Relaxed structures: Ni2GeSi

In Ni2GeSi, every Ni atom was replaced by Co, Ru or Pd. Each began in the structure of Ni2GeSi, and the atoms and the lattice relaxed within its symmetry.

Ru2GeSi (Pmn21), held on the lattice of Ni2GeSi, relaxed in PBEsol (VASP):
{"group": "Pmn2_1", "cell": {"a": 3.372, "b": 5.251, "c": 5.634}, "sites": [["Ge", "2a", 0, 0.4153, 0.0836], ["Ru", "2a", 0, 0.2664, 0.6827], ["Ru", "2a", 0, 0.7805, 0.8177], ["Si", "2a", 0, 0.9148, 0.416]]}
